Relaxed structures: BiSe

In BiSe, one Bi atom in 18 (site 1 of 3) was replaced by V, Nb or Ta. All runs used one cell of 36 atoms, in which the atoms and the lattice relaxed.

V substituting for Bi (site 1 of 3) in BiSe (P-3m1), 1 in 18, spin-polarized, relaxed in r2SCAN+D3(BJ):
{"group": "P31m", "cell": {"a": 7.197, "c": 23.537}, "sites": [["Bi", "1a", 0, 0, 0.8824], ["Bi", "2b", "1/3", "2/3", 0.1177], ["Bi", "2b", "1/3", "2/3", 0.8815], ["Bi", "3c", 0, 0.3338, 0.5367], ["Bi", "3c", 0, 0.3345, 0.2775], ["Bi", "3c", 0, 0.6667, 0.7189], ["Bi", "3c", 0, 0.6668, 0.4596], ["Se", "1a", 0, 0, 0.3436], ["Se", "1a", 0, 0, 0.6519], ["Se", "2b", "1/3", "2/3", 0.3454], ["Se", "2b", "1/3", "2/3", 0.6519], ["Se", "3c", 0, 0.2995, 0.0644], ["Se", "3c", 0, 0.3327, 0.7985], ["Se", "3c", 0, 0.6652, 0.9467], ["Se", "3c", 0, 0.6891, 0.1977], ["V", "1a", 0, 0, 0.1288]]}

V substituting for Bi (site 1 of 3) in BiSe (P-3m1), 1 in 18, spin-polarized, relaxed in rVV10:
{"group": "P31m", "cell": {"a": 7.376, "c": 23.239}, "sites": [["Bi", "1a", 0, 0, 0.8844], ["Bi", "2b", "1/3", "2/3", 0.117], ["Bi", "2b", "1/3", "2/3", 0.8835], ["Bi", "3c", 0, 0.3339, 0.2792], ["Bi", "3c", 0, 0.3341, 0.5378], ["Bi", "3c", 0, 0.6667, 0.7171], ["Bi", "3c", 0, 0.6671, 0.4583], ["Se", "1a", 0, 0, 0.3473], ["Se", "1a", 0, 0, 0.6479], ["Se", "2b", "1/3", "2/3", 0.3482], ["Se", "2b", "1/3", "2/3", 0.6479], ["Se", "3c", 0, 0.2917, 0.0629], ["Se", "3c", 0, 0.3328, 0.7984], ["Se", "3c", 0, 0.6651, 0.9504], ["Se", "3c", 0, 0.6934, 0.1961], ["V", "1a", 0, 0, 0.1271]]}

Nb substituting for Bi (site 1 of 3) in BiSe (P-3m1), 1 in 18, spin-polarized, relaxed in r2SCAN+D3(BJ):
{"group": "P31m", "cell": {"a": 7.25, "c": 23.379}, "sites": [["Bi", "1a", 0, 0, 0.8817], ["Bi", "2b", "1/3", "2/3", 0.1187], ["Bi", "2b", "1/3", "2/3", 0.8808], ["Bi", "3c", 0, 0.3327, 0.2788], ["Bi", "3c", 0, 0.3337, 0.5369], ["Bi", "3c", 0, 0.6666, 0.7186], ["Bi", "3c", 0, 0.6667, 0.4604], ["Nb", "1a", 0, 0, 0.1279], ["Se", "1a", 0, 0, 0.3444], ["Se", "1a", 0, 0, 0.6521], ["Se", "2b", "1/3", "2/3", 0.3449], ["Se", "2b", "1/3", "2/3", 0.652], ["Se", "3c", 0, 0.3011, 0.0644], ["Se", "3c", 0, 0.3328, 0.7983], ["Se", "3c", 0, 0.6652, 0.9457], ["Se", "3c", 0, 0.6884, 0.1973]]}

Nb substituting for Bi (site 1 of 3) in BiSe (P-3m1), 1 in 18, spin-polarized, relaxed in rVV10:
{"group": "P31m", "cell": {"a": 7.416, "c": 23.168}, "sites": [["Bi", "1a", 0, 0, 0.8833], ["Bi", "2b", "1/3", "2/3", 0.1178], ["Bi", "2b", "1/3", "2/3", 0.8823], ["Bi", "3c", 0, 0.3328, 0.2814], ["Bi", "3c", 0, 0.3341, 0.538], ["Bi", "3c", 0, 0.6666, 0.7163], ["Bi", "3c", 0, 0.6669, 0.4591], ["Nb", "1a", 0, 0, 0.1258], ["Se", "1a", 0, 0, 0.3488], ["Se", "1a", 0, 0, 0.6475], ["Se", "2b", "1/3", "2/3", 0.3493], ["Se", "2b", "1/3", "2/3", 0.6473], ["Se", "3c", 0, 0.2969, 0.0621], ["Se", "3c", 0, 0.3329, 0.7977], ["Se", "3c", 0, 0.665, 0.9489], ["Se", "3c", 0, 0.6906, 0.1968]]}

Ta substituting for Bi (site 1 of 3) in BiSe (P-3m1), 1 in 18, spin-polarized, relaxed in r2SCAN+D3(BJ):
{"group": "P31m", "cell": {"a": 7.289, "c": 23.141}, "sites": [["Bi", "1a", 0, 0, 0.881], ["Bi", "2b", "1/3", "2/3", 0.1203], ["Bi", "2b", "1/3", "2/3", 0.8798], ["Bi", "3c", 0, 0.3313, 0.2814], ["Bi", "3c", 0, 0.3336, 0.5361], ["Bi", "3c", 0, 0.6665, 0.7169], ["Bi", "3c", 0, 0.6667, 0.4607], ["Se", "1a", 0, 0, 0.3469], ["Se", "1a", 0, 0, 0.6504], ["Se", "2b", "1/3", "2/3", 0.3462], ["Se", "2b", "1/3", "2/3", 0.6503], ["Se", "3c", 0, 0.2949, 0.066], ["Se", "3c", 0, 0.3323, 0.7975], ["Se", "3c", 0, 0.6642, 0.9451], ["Se", "3c", 0, 0.6954, 0.1967], ["Ta", "1a", 0, 0, 0.1269]]}

Ta substituting for Bi (site 1 of 3) in BiSe (P-3m1), 1 in 18, spin-polarized, relaxed in rVV10:
{"group": "P31m", "cell": {"a": 7.454, "c": 22.982}, "sites": [["Bi", "1a", 0, 0, 0.8827], ["Bi", "2b", "1/3", "2/3", 0.1201], ["Bi", "2b", "1/3", "2/3", 0.8812], ["Bi", "3c", 0, 0.3316, 0.2839], ["Bi", "3c", 0, 0.3336, 0.5372], ["Bi", "3c", 0, 0.6665, 0.715], ["Bi", "3c", 0, 0.6669, 0.4596], ["Se", "1a", 0, 0, 0.3512], ["Se", "1a", 0, 0, 0.6463], ["Se", "2b", "1/3", "2/3", 0.35], ["Se", "2b", "1/3", "2/3", 0.6463], ["Se", "3c", 0, 0.2911, 0.0634], ["Se", "3c", 0, 0.332, 0.7971], ["Se", "3c", 0, 0.6634, 0.9482], ["Se", "3c", 0, 0.6971, 0.1957], ["Ta", "1a", 0, 0, 0.1244]]}
